Relaxed structures from a DFT study of Sb on Sr's site in SrBi2Ta2O9 (Cmc21)

They can include metastable forms and reference structures, such as a clean host or a free molecule. Learned potentials proposed many of the starting structures, and made any amorphous part.

A periodic cell (Bi16O72SbSr7Ta16, charge +1), relaxed in r2SCAN:
112
Lattice="0 0 -11.1166 0 11.1055 -5.5583 12.5713 -2.7764 0" pbc="T T T"
O 10.4 8.383 -15.485
O 1.708 8.37 -15.388
O 6.297 8.412 -15.102
O 8.625 4.542 -14.079
O 0.002 6.684 -14.072
O 3.954 7.305 -14.075
Ta 10.476 4.211 -14.036
Ta 2.099 6.988 -14.036
Sr 0.003 9.743 -14.002
Bi 5.085 4.005 -13.594
Bi 7.555 6.76 -13.52
Bi 5.025 9.529 -13.518
O 10.482 2.67 -12.734
O 2.082 5.445 -12.735
O 10.458 8.24 -12.741
O 1.668 2.681 -12.56
O 10.889 5.481 -12.607
O 1.689 8.259 -12.606
O 6.297 2.683 -12.35
O 6.279 5.461 -12.335
O 6.318 8.246 -12.319
O 8.565 1.019 -11.263
O 12.569 1.414 -11.299
O 4.006 3.806 -11.273
Ta 2.213 4.219 -11.251
O 8.633 6.55 -11.336
O 3.943 9.323 -11.328
O 0.002 9.966 -11.299
Ta 10.355 1.443 -11.25
Sr 0.002 6.915 -11.203
Ta 10.482 6.911 -11.22
Ta 2.096 9.689 -11.22
Sb 0.001 2.021 -11.137
Bi 7.514 -1.233 -10.75
Bi 5.054 1.55 -10.762
Bi 7.538 4.347 -10.752
Bi 5.041 7.124 -10.738
O 10.488 2.829 -9.953
O 2.082 5.606 -9.955
O 10.448 8.403 -9.963
O 10.955 0.013 -9.897
O 2.177 0.054 -9.926
O 1.617 2.79 -9.898
O 10.884 5.59 -9.839
O 1.692 8.367 -9.839
O 6.307 2.864 -9.553
O 6.256 0.081 -9.545
O 6.284 5.648 -9.546
O 6.299 8.428 -9.54
O 8.644 -0.963 -8.57
O 3.925 1.826 -8.563
O 3.945 7.308 -8.551
O 0 1.157 -8.532
O 8.631 4.54 -8.548
O 0.003 6.687 -8.525
Ta 10.472 -1.395 -8.431
Ta 2.102 1.383 -8.431
Sr 0 4.199 -8.37
Ta 10.478 4.196 -8.414
Ta 2.092 6.971 -8.415
Sr 0.003 9.744 -8.404
Bi 7.536 1.215 -7.972
Bi 5.041 3.999 -7.978
Bi 7.564 6.765 -7.95
Bi 4.999 9.523 -7.94
O 2.119 -0.089 -7.183
O 10.462 2.683 -7.183
O 2.114 5.457 -7.184
O 10.424 8.196 -7.223
O 10.87 -0.053 -7.063
O 1.699 2.722 -7.061
O 10.884 5.48 -7.051
O 1.694 8.255 -7.05
O 6.263 -0.091 -6.77
O 6.295 2.685 -6.775
O 6.286 5.461 -6.765
O 6.296 8.227 -6.758
O 8.612 1.011 -5.769
O 3.959 3.781 -5.763
O 8.656 6.521 -5.776
O 3.92 9.293 -5.78
Ta 10.455 1.373 -5.663
Ta 2.113 4.149 -5.664
O 0.002 4.401 -5.721
Ta 10.507 6.983 -5.672
Ta 2.073 9.759 -5.672
O 0.002 9.893 -5.723
Sr 0 1.385 -5.636
Sr 0.001 6.94 -5.635
Bi 7.526 -1.219 -5.194
Bi 5.026 1.573 -5.218
Bi 7.569 4.365 -5.214
Bi 5.024 7.116 -5.19
O 2.123 0.076 -4.405
O 10.451 2.842 -4.385
O 2.124 5.619 -4.387
O 10.855 0.047 -4.272
O 1.712 2.825 -4.271
O 10.87 5.592 -4.274
O 6.253 0.098 -4.004
O 6.315 2.855 -4
O 6.28 5.625 -3.989
O 12.57 -1.62 -2.996
O 8.636 -0.995 -2.969
O 3.932 1.79 -2.977
Ta 10.472 -1.399 -2.9
Ta 2.101 1.379 -2.9
Sr 12.569 1.406 -2.918
Bi 7.487 1.207 -2.473
O 2.151 -0.133 -1.665
O 10.901 -0.096 -1.443
O 6.256 -0.095 -1.215

A periodic cell (Bi16O72SbSr7Ta16, charge +3), relaxed in HSE06:
112
Lattice="0 0 -11.1166 0 11.1055 -5.5583 12.5713 -2.7764 0" pbc="T T T"
O 10.442 8.662 -15.71
O 6.267 8.428 -15.143
O 8.668 4.571 -14.158
O 3.904 7.33 -14.186
O 12.551 3.949 -14.087
Ta 2.086 6.989 -14.064
Ta 10.493 4.197 -14.035
Sr 0.019 9.656 -13.933
Bi 5.06 3.945 -13.512
Bi 7.53 6.733 -13.493
Bi 5.062 9.521 -13.546
O 10.444 2.593 -12.826
O 10.447 8.169 -12.815
O 2.099 5.554 -12.658
O 1.714 8.315 -12.679
O 10.849 5.437 -12.584
O 6.292 2.667 -12.317
O 6.297 5.417 -12.33
O 6.277 8.214 -12.345
O 8.767 0.881 -11.431
O 12.52 1.707 -11.361
O 8.634 6.565 -11.352
O 3.936 9.367 -11.37
Ta 2.039 4.173 -11.312
O 12.543 7.142 -11.292
Ta 10.536 1.471 -11.241
O 3.828 3.715 -11.233
Ta 10.465 6.885 -11.198
Sr 0.037 6.982 -11.212
Ta 2.116 9.697 -11.218
Bi 7.491 -1.224 -10.779
Sb 12.173 -1.38 -10.704
Bi 5.039 1.595 -10.744
Bi 7.507 4.344 -10.734
Bi 5.039 7.141 -10.738
O 1.283 2.47 -10.205
O 10.433 8.454 -10.012
O 10.417 2.817 -9.941
O 1.723 8.313 -9.902
O 2.32 -0.059 -9.836
O 11.012 0.028 -9.776
O 1.995 5.434 -9.815
O 10.829 5.612 -9.808
O 6.305 0.135 -9.577
O 6.267 2.909 -9.562
O 6.301 5.701 -9.578
O 6.276 8.451 -9.577
O 12.508 -1.788 -8.751
O 3.842 1.901 -8.643
O 3.893 7.288 -8.559
O 8.566 -1.043 -8.457
Ta 2.093 1.357 -8.483
O 12.533 3.982 -8.538
O 8.656 4.561 -8.486
Sr 0.041 9.723 -8.469
Sr 12.554 1.485 -8.398
Ta 10.473 4.187 -8.383
Ta 2.071 6.957 -8.426
Ta 10.335 -1.387 -8.31
Bi 7.489 6.761 -8.003
Bi 5.067 9.549 -7.99
Bi 7.49 1.26 -7.946
Bi 5.014 4.006 -7.941
O 10.409 8.069 -7.329
O 10.497 2.676 -7.182
O 1.611 2.781 -7.233
O 2.017 0.022 -7.135
O 2.019 5.57 -7.08
O 1.621 8.361 -7.077
O 10.886 -0.129 -7.015
O 10.929 5.515 -6.974
O 6.312 -0.141 -6.797
O 6.239 2.653 -6.801
O 6.3 5.45 -6.779
O 6.28 8.225 -6.81
O 3.893 3.763 -5.853
O 8.66 0.988 -5.79
O 3.982 9.322 -5.781
O 12.541 1.581 -5.737
Ta 2.07 4.122 -5.691
O 8.602 6.647 -5.662
Sr 0.026 6.876 -5.659
Ta 10.375 6.944 -5.709
Ta 2.219 9.757 -5.689
O 0.037 10.664 -5.701
Sr 0.043 1.345 -5.624
Ta 10.484 1.375 -5.611
Bi 7.501 -1.173 -5.248
Bi 7.49 4.318 -5.155
Bi 5.063 7.086 -5.186
Bi 4.995 1.558 -5.116
O 2.116 0.004 -4.373
O 1.708 2.743 -4.397
O 10.469 2.904 -4.445
O 1.623 8.372 -4.373
O 2.05 5.53 -4.327
O 10.927 5.724 -4.283
O 10.875 0.11 -4.165
O 6.322 0.105 -4.006
O 6.234 2.922 -4.024
O 6.269 5.643 -3.986
O 0.032 1.097 -3.075
O 3.935 1.777 -3.062
Ta 10.554 -1.474 -2.892
Ta 2.09 1.396 -2.875
Sr 0.068 4.195 -2.933
O 8.791 -0.888 -2.783
Bi 7.627 1.137 -2.372
O 1.712 2.826 -1.662
O 2.257 -0.062 -1.623
O 6.321 -0.138 -1.245
O 11.251 -0.473 -1.128

A periodic cell (Bi16O72SbSr7Ta16, charge +2, net moment 1 μB), relaxed in HSE06:
112
Lattice="0 0 -11.1166 0 11.1055 -5.5583 12.5713 -2.7764 0" pbc="T T T"
O 10.479 8.624 -15.731
O 1.646 8.363 -15.466
O 6.261 8.452 -15.135
O 3.908 7.319 -14.163
O 12.55 3.931 -14.097
O 8.659 4.562 -14.144
Ta 10.492 4.195 -14.032
Ta 2.087 6.962 -14.032
Sr 0.025 9.659 -13.96
Bi 5.037 3.965 -13.484
Bi 7.533 6.736 -13.474
Bi 5.057 9.53 -13.509
O 10.44 2.611 -12.825
O 10.467 8.178 -12.842
O 2.092 5.527 -12.681
O 1.702 8.3 -12.664
O 10.864 5.443 -12.603
O 6.275 2.653 -12.327
O 6.299 5.412 -12.324
O 6.263 8.196 -12.341
O 8.709 0.938 -11.391
O 8.644 6.564 -11.368
O 3.926 9.366 -11.363
Ta 10.517 1.432 -11.277
O 12.535 1.69 -11.35
O 3.873 3.759 -11.278
Ta 2.056 4.152 -11.261
O 12.544 7.152 -11.306
Ta 10.482 6.904 -11.207
Sr 0.035 6.962 -11.211
Ta 2.1 9.71 -11.224
Sb 12.245 -1.453 -10.773
Bi 7.497 -1.206 -10.754
Bi 5.051 1.595 -10.729
Bi 7.528 4.357 -10.707
Bi 5.035 7.146 -10.723
O 1.48 2.653 -9.997
O 10.44 2.812 -9.955
O 10.446 8.445 -10.031
O 2.279 0 -9.887
O 2.034 5.509 -9.854
O 1.707 8.338 -9.886
O 11.017 -0.001 -9.849
O 10.844 5.607 -9.831
O 6.306 0.143 -9.574
O 6.269 2.924 -9.56
O 6.311 5.714 -9.57
O 6.267 8.462 -9.564
O 12.535 -1.772 -8.783
O 3.91 1.846 -8.567
O 8.601 -1.032 -8.523
Ta 2.132 1.391 -8.474
O 12.541 3.962 -8.54
O 8.66 4.558 -8.522
O 3.9 7.315 -8.546
Ta 10.378 -1.384 -8.362
Sr 0.011 4.23 -8.429
Ta 10.481 4.162 -8.429
Ta 2.074 6.964 -8.43
Sr 0.027 9.732 -8.449
Bi 7.499 6.772 -7.972
Bi 5.038 9.537 -7.958
Bi 7.501 1.249 -7.917
Bi 5.03 4.004 -7.916
O 10.423 8.114 -7.316
O 2.013 -0.008 -7.157
O 1.625 2.748 -7.166
O 10.487 2.671 -7.202
O 10.908 -0.117 -7.065
O 2.036 5.541 -7.111
O 1.624 8.334 -7.07
O 10.92 5.501 -7.01
O 6.318 -0.144 -6.79
O 6.251 2.655 -6.78
O 6.307 5.443 -6.779
O 6.268 8.217 -6.802
O 8.666 0.98 -5.808
O 12.545 1.597 -5.751
O 3.897 3.768 -5.832
O 3.962 9.313 -5.785
Ta 2.069 4.128 -5.676
O 8.612 6.625 -5.691
Sr 0.026 6.884 -5.656
Ta 10.407 6.913 -5.728
Ta 2.175 9.737 -5.673
O 0.012 10.351 -5.66
Sr 0.036 1.354 -5.613
Ta 10.494 1.383 -5.637
Bi 7.531 -1.168 -5.174
Bi 5.045 7.11 -5.156
Bi 4.987 1.571 -5.103
Bi 7.497 4.333 -5.132
O 10.458 2.89 -4.451
O 2.096 0.026 -4.382
O 1.692 2.774 -4.351
O 2.062 5.554 -4.349
O 10.903 5.685 -4.291
O 10.875 0.088 -4.23
O 6.308 0.132 -4.002
O 6.234 2.921 -4.003
O 6.27 5.656 -3.981
O 0.012 1.113 -3.055
O 3.911 1.772 -3.041
Ta 10.515 -1.423 -2.889
O 8.706 -0.941 -2.93
Ta 2.065 1.393 -2.855
Sr 0.039 4.166 -2.888
Bi 7.574 1.172 -2.363
O 2.193 -0.088 -1.627
O 1.699 2.783 -1.586
O 11.03 -0.276 -1.325
O 6.302 -0.13 -1.235

A periodic cell (Bi16O72SbSr7Ta16, charge +1), relaxed in HSE06:
112
Lattice="0 0 -11.1166 0 11.1055 -5.5583 12.5713 -2.7764 0" pbc="T T T"
O 10.547 8.536 -15.67
O 1.7 8.392 -15.425
O 6.263 8.459 -15.122
O 12.563 3.942 -14.115
O 8.643 4.527 -14.125
O 3.922 7.301 -14.137
Ta 10.481 4.172 -13.993
Ta 2.09 6.944 -14
Sr 0.011 9.643 -13.947
Bi 7.527 6.738 -13.459
Bi 5.042 9.533 -13.468
Bi 5.002 3.971 -13.44
O 10.502 8.218 -12.815
O 10.479 2.696 -12.742
O 1.73 2.763 -12.661
O 2.086 5.493 -12.728
O 10.877 5.48 -12.621
O 1.696 8.269 -12.631
O 6.266 2.635 -12.33
O 6.298 5.407 -12.318
O 6.246 8.174 -12.338
O 8.649 6.567 -11.355
O 8.659 1.01 -11.35
O 12.569 1.65 -11.299
O 3.918 3.796 -11.338
O 12.565 7.168 -11.313
O 3.924 9.343 -11.348
Ta 10.504 1.353 -11.241
Ta 2.066 4.128 -11.221
Sr 0.014 6.932 -11.205
Ta 10.487 6.927 -11.213
Ta 2.087 9.713 -11.216
Sb 12.432 -1.722 -10.8
Bi 7.496 -1.212 -10.733
Bi 5.064 1.581 -10.714
Bi 7.54 4.356 -10.686
Bi 5.021 7.139 -10.708
O 2.126 0.127 -10.02
O 10.474 2.841 -9.95
O 10.464 8.423 -10.009
O 2.081 5.626 -9.941
O 10.882 0.035 -9.831
O 1.723 2.833 -9.815
O 10.873 5.61 -9.843
O 1.69 8.384 -9.848
O 6.311 0.138 -9.574
O 6.271 2.917 -9.553
O 6.307 5.705 -9.558
O 6.267 8.454 -9.552
O 0.001 1.042 -8.769
O 8.659 4.559 -8.55
O 8.595 -1.075 -8.523
O 3.982 1.727 -8.502
O 12.561 3.95 -8.518
Ta 10.485 4.147 -8.466
O 3.91 7.343 -8.541
Ta 10.394 -1.361 -8.407
Ta 2.174 1.406 -8.443
Sr 0.01 4.193 -8.444
Ta 2.082 6.949 -8.449
Sr 0.009 9.733 -8.433
Bi 7.495 6.768 -7.955
Bi 5.045 9.534 -7.956
Bi 7.5 1.231 -7.898
Bi 5.035 3.993 -7.89
O 2.053 -0.082 -7.215
O 10.476 2.696 -7.185
O 2.079 5.485 -7.176
O 10.455 8.194 -7.244
O 10.918 -0.094 -7.089
O 1.642 2.688 -7.096
O 10.902 5.515 -7.038
O 1.654 8.302 -7.045
O 6.304 -0.139 -6.782
O 6.268 2.656 -6.763
O 6.297 5.43 -6.779
O 6.263 8.214 -6.791
O 8.667 0.978 -5.801
O 12.562 1.621 -5.775
O 3.901 3.763 -5.815
O 3.973 9.36 -5.752
Ta 10.498 1.383 -5.651
Ta 2.067 4.143 -5.663
O 8.596 6.614 -5.711
Ta 10.404 6.873 -5.716
Ta 2.165 9.695 -5.682
Sr 0.014 1.361 -5.608
Sr 0.012 6.908 -5.642
O 0.003 10.127 -5.637
Bi 7.564 -1.18 -5.124
Bi 4.995 1.565 -5.089
Bi 7.503 4.323 -5.106
Bi 5.037 7.114 -5.12
O 2.102 0.077 -4.426
O 10.47 2.849 -4.41
O 2.082 5.603 -4.399
O 10.894 0.054 -4.299
O 1.681 2.818 -4.307
O 10.861 5.639 -4.294
O 6.307 0.124 -3.986
O 6.247 2.904 -3.989
O 6.281 5.672 -3.986
O 8.663 -1.001 -3.021
O 0.003 1.134 -3.037
O 3.91 1.761 -3.022
Ta 10.508 -1.379 -2.872
Ta 2.057 1.399 -2.85
Sr 0.01 4.166 -2.849
Bi 7.563 1.198 -2.346
O 2.131 -0.125 -1.668
O 10.853 -0.039 -1.533
O 6.309 -0.129 -1.224

A periodic cell (Bi16O72SbSr7Ta16, charge +3), relaxed in DD-RSH-CAM:
112
Lattice="0 0 -11.1166 0 11.1055 -5.5583 12.5713 -2.7764 0" pbc="T T T"
O 10.466 8.654 -15.707
O 6.223 8.477 -15.141
O 8.699 4.572 -14.182
O 3.875 7.331 -14.205
O 12.551 3.958 -14.1
Ta 2.064 6.992 -14.074
Ta 10.512 4.197 -14.041
Sr 0.025 9.661 -13.95
Bi 5.05 9.508 -13.485
Bi 5.048 3.928 -13.448
Bi 7.533 6.721 -13.43
O 10.468 2.625 -12.804
O 10.483 8.197 -12.796
O 2.066 5.558 -12.668
O 1.704 8.317 -12.697
O 10.864 5.453 -12.61
O 6.25 2.613 -12.318
O 6.341 5.365 -12.331
O 6.232 8.161 -12.346
O 8.801 0.874 -11.45
O 12.518 1.697 -11.381
O 8.667 6.567 -11.373
O 3.908 9.363 -11.39
O 3.797 3.71 -11.256
Ta 2.017 4.171 -11.325
O 12.548 7.133 -11.304
Ta 10.557 1.474 -11.24
Ta 10.489 6.883 -11.207
Sr 0.041 6.977 -11.229
Ta 2.095 9.697 -11.227
Sb 12.169 -1.386 -10.715
Bi 7.49 -1.215 -10.71
Bi 5.037 1.609 -10.693
Bi 7.512 4.35 -10.675
Bi 5.022 7.149 -10.673
O 1.259 2.457 -10.233
O 10.473 8.429 -9.996
O 10.45 2.797 -9.924
O 1.71 8.312 -9.921
O 2.285 -0.075 -9.832
O 11.032 0.02 -9.794
O 1.969 5.436 -9.832
O 10.845 5.601 -9.832
O 6.347 0.184 -9.573
O 6.226 2.955 -9.568
O 6.338 5.745 -9.578
O 6.23 8.499 -9.581
O 12.503 -1.782 -8.767
O 3.81 1.904 -8.661
O 12.535 3.988 -8.553
O 3.863 7.288 -8.578
O 8.597 -1.037 -8.48
Ta 2.07 1.353 -8.493
O 8.687 4.557 -8.514
Sr 0.046 9.726 -8.489
Sr 12.555 1.488 -8.407
Ta 10.494 4.191 -8.387
Ta 2.049 6.958 -8.438
Ta 10.358 -1.382 -8.316
Bi 7.495 1.247 -7.884
Bi 5.008 3.986 -7.884
Bi 7.485 6.747 -7.944
Bi 5.064 9.54 -7.928
O 10.433 8.086 -7.325
O 10.528 2.705 -7.166
O 1.596 2.783 -7.248
O 1.989 0.031 -7.137
O 1.99 5.575 -7.096
O 1.61 8.366 -7.095
O 10.897 -0.109 -7.039
O 10.944 5.531 -6.996
O 6.355 -0.192 -6.791
O 6.195 2.602 -6.804
O 6.329 5.405 -6.778
O 6.235 8.175 -6.814
O 3.864 3.767 -5.87
O 8.69 0.987 -5.804
O 12.542 1.576 -5.751
O 3.951 9.333 -5.796
Ta 2.048 4.122 -5.701
O 8.632 6.644 -5.689
Sr 0.026 6.874 -5.672
Ta 10.394 6.946 -5.716
Ta 2.196 9.762 -5.696
O 0.033 10.664 -5.705
Sr 0.043 1.347 -5.635
Ta 10.504 1.373 -5.615
Bi 7.509 -1.157 -5.186
Bi 4.992 1.568 -5.054
Bi 7.496 4.332 -5.101
Bi 5.058 7.102 -5.125
O 2.087 -0.007 -4.378
O 1.702 2.742 -4.416
O 10.505 2.877 -4.424
O 1.611 8.365 -4.392
O 2.021 5.528 -4.339
O 10.941 5.716 -4.304
O 10.897 0.097 -4.192
O 6.359 0.153 -4.003
O 6.193 2.97 -4.02
O 6.307 5.688 -3.988
O 0.037 1.106 -3.092
O 3.909 1.772 -3.076
Sr 0.068 4.199 -2.951
Ta 10.577 -1.478 -2.899
Ta 2.069 1.397 -2.882
O 8.825 -0.883 -2.82
Bi 7.635 1.122 -2.318
O 1.706 2.838 -1.691
O 2.225 -0.046 -1.623
O 6.368 -0.186 -1.244
O 11.263 -0.486 -1.134

A periodic cell (Bi16O72SbSr7Ta16, charge +2, net moment 1 μB), relaxed in DD-RSH-CAM:
112
Lattice="0 0 -11.1166 0 11.1055 -5.5583 12.5713 -2.7764 0" pbc="T T T"
O 10.504 8.609 -15.722
O 6.22 8.496 -15.134
O 8.688 4.56 -14.17
O 3.88 7.314 -14.184
O 12.551 3.942 -14.11
Ta 10.51 4.199 -14.039
Ta 2.066 6.961 -14.039
Sr 0.031 9.659 -13.974
Bi 5.024 3.953 -13.421
Bi 7.534 6.723 -13.414
Bi 5.05 9.521 -13.449
O 10.468 2.645 -12.801
O 10.501 8.207 -12.82
O 2.058 5.539 -12.684
O 1.694 8.304 -12.683
O 10.875 5.46 -12.63
O 6.23 2.599 -12.33
O 6.339 5.361 -12.327
O 6.217 8.142 -12.345
O 8.738 0.94 -11.409
O 12.537 1.681 -11.367
O 8.675 6.567 -11.385
O 3.898 9.365 -11.383
Ta 10.538 1.433 -11.287
O 3.843 3.757 -11.299
Ta 2.034 4.15 -11.269
O 12.548 7.14 -11.318
Ta 10.503 6.902 -11.211
Sr 0.04 6.957 -11.229
Ta 2.079 9.71 -11.232
Sb 12.232 -1.463 -10.766
Bi 7.498 -1.2 -10.694
Bi 5.049 1.604 -10.675
Bi 5.024 7.154 -10.66
Bi 7.531 4.362 -10.649
O 1.462 2.643 -10.017
O 10.485 8.416 -10.012
O 2.251 -0.018 -9.88
O 11.039 -0.019 -9.875
O 10.479 2.784 -9.937
O 2.007 5.504 -9.863
O 10.859 5.592 -9.856
O 1.696 8.335 -9.905
O 6.347 0.188 -9.575
O 6.23 2.966 -9.565
O 6.348 5.755 -9.572
O 6.226 8.507 -9.567
O 12.534 -1.77 -8.797
O 3.884 1.846 -8.583
O 12.544 3.971 -8.555
O 8.692 4.55 -8.552
O 3.871 7.316 -8.565
O 8.628 -1.031 -8.538
Ta 2.116 1.389 -8.481
Sr 0.031 9.738 -8.468
Ta 10.394 -1.383 -8.364
Sr 0.013 4.234 -8.444
Ta 10.503 4.16 -8.437
Ta 2.054 6.965 -8.44
Bi 7.504 1.237 -7.856
Bi 5.021 3.988 -7.861
Bi 7.49 6.761 -7.917
Bi 5.035 9.527 -7.901
O 10.455 8.142 -7.302
O 1.983 0.004 -7.156
O 10.521 2.703 -7.183
O 1.613 2.753 -7.185
O 10.919 -0.097 -7.093
O 2.007 5.552 -7.119
O 1.615 8.342 -7.089
O 10.932 5.519 -7.034
O 6.356 -0.19 -6.789
O 6.211 2.611 -6.782
O 6.336 5.4 -6.78
O 6.228 8.173 -6.805
O 8.696 0.982 -5.823
O 12.547 1.59 -5.766
O 3.869 3.773 -5.849
O 3.936 9.323 -5.801
Ta 2.048 4.129 -5.686
O 8.639 6.62 -5.721
Sr 0.03 6.882 -5.67
Ta 10.422 6.91 -5.738
Ta 2.156 9.739 -5.678
O 0.009 10.345 -5.654
Sr 0.036 1.352 -5.623
Ta 10.515 1.383 -5.641
Bi 7.536 -1.155 -5.114
Bi 7.496 4.342 -5.079
Bi 5.039 7.122 -5.097
Bi 4.983 1.577 -5.042
O 2.067 0.012 -4.383
O 1.687 2.77 -4.374
O 10.497 2.862 -4.431
O 2.029 5.545 -4.355
O 1.637 8.356 -4.368
O 10.892 0.074 -4.259
O 10.915 5.674 -4.313
O 6.344 0.177 -3.999
O 6.191 2.965 -3.999
O 6.306 5.7 -3.985
O 0.017 1.125 -3.071
O 3.886 1.763 -3.059
O 8.734 -0.94 -2.969
Ta 10.536 -1.418 -2.894
Ta 2.045 1.395 -2.861
Sr 0.038 4.17 -2.905
Bi 7.578 1.165 -2.31
O 2.159 -0.07 -1.624
O 1.701 2.803 -1.62
O 11.027 -0.255 -1.358
O 6.346 -0.177 -1.235

A periodic cell (Bi16O72SbSr7Ta16, charge +1), relaxed in DD-RSH-CAM:
112
Lattice="0 0 -11.1166 0 11.1055 -5.5583 12.5713 -2.7764 0" pbc="T T T"
O 10.584 8.519 -15.665
O 1.702 8.378 -15.45
O 6.226 8.496 -15.125
O 3.899 7.277 -14.163
O 12.563 3.961 -14.132
O 8.668 4.511 -14.147
Ta 10.499 4.169 -13.996
Ta 2.072 6.939 -14.004
Sr 0.015 9.643 -13.961
Bi 5.001 3.969 -13.377
Bi 7.524 6.728 -13.397
Bi 5.042 9.529 -13.4
O 10.544 8.247 -12.799
O 10.519 2.734 -12.722
O 1.744 2.789 -12.695
O 2.048 5.523 -12.715
O 10.881 5.5 -12.654
O 1.695 8.284 -12.661
O 6.233 2.593 -12.329
O 6.325 5.365 -12.319
O 6.214 8.132 -12.337
O 8.686 1.035 -11.373
O 3.895 3.82 -11.36
O 8.675 6.585 -11.385
O 3.9 9.354 -11.367
O 0.002 4.409 -11.312
O 12.567 7.15 -11.324
Ta 10.527 1.346 -11.248
Ta 2.048 4.124 -11.224
Sr 0.016 6.927 -11.226
Ta 10.507 6.929 -11.224
Ta 2.067 9.716 -11.225
Sb 12.415 -1.774 -10.806
Bi 7.487 -1.213 -10.677
Bi 5.07 1.585 -10.657
Bi 7.538 4.356 -10.619
Bi 5.014 7.144 -10.649
O 2.1 0.105 -10.009
O 10.507 8.393 -9.992
O 10.866 0.035 -9.85
O 10.515 2.826 -9.941
O 2.045 5.617 -9.935
O 10.878 5.599 -9.873
O 1.681 8.375 -9.876
O 1.744 2.837 -9.829
O 6.344 0.175 -9.576
O 6.242 2.952 -9.554
O 6.335 5.742 -9.559
O 6.238 8.488 -9.552
O 0.002 1.052 -8.793
O 8.687 4.543 -8.576
O 3.881 7.345 -8.564
O 8.615 -1.097 -8.533
Ta 2.161 1.404 -8.453
O 3.962 1.709 -8.511
O 12.561 3.965 -8.533
Ta 10.505 4.139 -8.484
Sr 0.014 4.194 -8.46
Ta 2.06 6.949 -8.461
Sr 0.01 9.741 -8.463
Ta 10.409 -1.356 -8.411
Bi 7.486 6.765 -7.901
Bi 5.046 9.53 -7.905
Bi 7.505 1.224 -7.834
Bi 5.028 3.981 -7.825
O 2.018 -0.058 -7.202
O 10.51 2.727 -7.174
O 2.045 5.513 -7.169
O 10.506 8.236 -7.22
O 10.927 -0.074 -7.12
O 1.633 2.701 -7.123
O 10.91 5.54 -7.066
O 1.643 8.324 -7.07
O 6.333 -0.176 -6.781
O 6.243 2.625 -6.76
O 6.32 5.399 -6.778
O 6.233 8.184 -6.794
O 8.693 0.986 -5.823
O 12.562 1.61 -5.791
O 3.874 3.777 -5.837
O 3.949 9.369 -5.776
Ta 10.519 1.382 -5.658
Ta 2.046 4.14 -5.671
O 8.616 6.621 -5.737
Sr 0.015 6.905 -5.658
Ta 10.417 6.856 -5.729
Ta 2.15 9.689 -5.689
Sr 0.016 1.355 -5.629
O 0.001 10.109 -5.621
Bi 7.569 -1.175 -5.061
Bi 5.032 7.115 -5.058
Bi 4.996 1.563 -5.021
Bi 7.498 4.325 -5.049
O 2.059 0.05 -4.414
O 10.508 2.818 -4.394
O 2.04 5.578 -4.392
O 10.9 0.034 -4.336
O 1.679 2.802 -4.338
O 10.86 5.626 -4.318
O 6.335 0.153 -3.982
O 6.217 2.933 -3.983
O 6.305 5.701 -3.983
O 8.691 -1.023 -3.05
O 0.003 1.163 -3.055
O 3.883 1.731 -3.049
Ta 10.531 -1.378 -2.881
Ta 2.035 1.399 -2.854
Sr 0.013 4.173 -2.866
Bi 7.566 1.196 -2.281
O 2.083 -0.095 -1.652
O 10.842 -0.005 -1.576
O 6.344 -0.165 -1.222
